MnIr7 (Fm-3m)

The starting structure is a calculated one from the Alexandria database (agm002288696).

Method
The geometry is from r2SCAN (VASP, 500 eV cutoff) under symmetry constraints. Single-point runs followed with optB86b-vdW+SOC (VASP). Values from PBEsol (VASP) follow a separate relaxation.

Computing times, on virtual CPUs of a shared Intel Xeon server
Method | k-points | One run
r2SCAN (VASP) | 8×8×8 | not given
r2SCAN (GPAW) | 8×8×8 | 3.7 min on 8 CPUs
PBEsol (VASP) | 8×8×8 | not given
optB86b-vdW+SOC (VASP) | 8×8×8 | not given
LAK (VASP) | 8×8×8 | not given
rMS-RPBEl (VASP) | 8×8×8 | not given
PBEsol+DMFT (w2dynamics) | 14×14×14 | not given
One run is the wall time to compute the 8-atom cell from scratch, at fixed geometry with those k-points, plus any analysis of its bands, orbitals and charges, which differs between methods. DMFT's k-points and times are for primitive cells, which can have fewer atoms, and one run covers its bands and all the iterations of its loop.

r2SCAN tends to overstate a metal's moments. The formation energy's elemental references include antiferromagnetic fcc Mn. Bulk MnIr7 was computed with parallel spins. At its relaxed geometry under PBEsol, the lower of two antiparallel starts ends about 105 meV per magnetic atom lower, so the moment, gap and stability given are not the ground state's. That test may not hold for r2SCAN, which finds much larger moments.

Structure
The crystal is cubic (Fm-3m). Its primitive cell in POSCAR format:
MnIr7
1.0
0 3.8442 3.8442
3.8442 0 3.8442
3.8442 3.8442 0
Mn Ir
1 7
Direct
0 0 0
0.5 0.5 0.5
0.5 0 0
0.5 0 0.5
0 0.5 0.5
0 0.5 0
0.5 0.5 0
0 0 0.5

Properties
Property | Method and value
Formation energy (eV/atom) | r2SCAN gives −0.128, PBEsol gives −0.069
Spin moment per atom (μB) | r2SCAN gives 0.47, PBEsol gives 0.31, optB86b-vdW+SOC gives 0.34
Volume per atom (Å³) | r2SCAN gives 14.20, PBEsol gives 13.82
Bulk modulus (GPa) | r2SCAN gives 331, PBEsol gives 342

It has no band gap in r2SCAN, and the states at the Fermi level are mainly Ir d. The hybrid HSE06 in the program VASP has no result, as it failed a test of convergence. The hybrid HSE12 in the program VASP has no result, as it failed a test of convergence. Dynamical mean-field theory (PBEsol+DMFT in w2dynamics; U = 6 eV and J = 0.76 eV on Mn d) describes the paramagnet at 600 K. Such results depend on U and J. The paramagnet is a bad metal, in which d electrons of Mn scatter too strongly to form quasiparticles, so it has no mass enhancement. It has unscreened d moments of up to 2.8 μB.

Stability
At 0 K, the machine-learned potential PET-OMat-S finds no imaginary vibration in a supercell of 64 atoms.